Computed properties of LiBiCl2Br2 (Cmmm)

This crystal was modelled from NaBiCl2Br2 (Cmmm; itself made from CaCl2 by substitution) by replacing Na by Li.

Method
We optimised the atoms and lattice with plane-wave PBE+D3(BJ) in our DFT code, keeping the symmetry. We then ran the hybrid PBE0@PBE (GPAW) on the result. For comparison we relaxed it with the machine-learned potential MACE-MPA-0+D3(BJ) and r2SCAN+rVV10 (our DFT code).

Computing times, on virtual CPUs of a shared Intel Xeon (Granite Rapids) server
Method | k-points | One run
PBE+D3(BJ) (our DFT code) | 4×4×6 | 29 s on 1 CPU
r2SCAN+rVV10 (our DFT code) | 4×4×6 | 29 s on 1 CPU
PBE0@PBE (GPAW) | 2×2×4 | not given
MACE-MPA-0+D3(BJ) | n/a | under 1 s on 1 CPU
One run is the wall time to compute the 6-atom cell from scratch, at fixed geometry with those k-points, plus any analysis of its bands, orbitals and charges, which differs between methods.

Spin-orbit coupling is left out of the properties listed below, though the crystal holds Bi. The formation energy's elemental references include the Br2 molecule. In PBE+D3(BJ), the valence edge lies off the points of symmetry and was only roughly located, which at times puts the hole mass 10% or more off.

Properties
Property | PBE+D3(BJ) | PBE0@PBE | MACE-MPA-0+D3(BJ) | r2SCAN+rVV10
Band gap (eV) | 2.63 | 4.19 | n/a | 2.99
Formation energy (eV/atom) | −1.287 | n/a | −1.364 | −1.396
Volume per atom (Å³) | 28.30 | n/a | 28.18 | 28.29
Harmonic-mean electron mass (m_e) | 0.584 | n/a | n/a | 0.579
Harmonic-mean hole mass (m_e) | 0.72 | n/a | n/a | 0.73
Highest TO phonon at Γ (cm⁻¹) | 263 | n/a | 257 | 269

In PBE+D3(BJ) the gap is indirect; the valence edge is mainly Cl p and Br p; the conduction edge is mainly Bi p.

Stability
At 0 K, PBE+D3(BJ) finds a vibration that is very soft or unstable.

Structure
The crystal is orthorhombic (Cmmm). Its primitive cell in extended XYZ format, in Å:
6
Lattice="4.2738 -4.9349 0 4.2738 4.9349 0 0 0 4.025" pbc="T T T"
Li 0 0 0
Cl 6.973 0 2.013
Cl 1.575 0 2.013
Br 4.274 2.062 0
Br 4.274 -2.062 0
Bi 4.274 0 2.013

Li has 2 Br at 2.87 and 4 Cl at 2.56 Å; Bi has 4 Br at 2.88 and 2 Cl at 2.70 Å.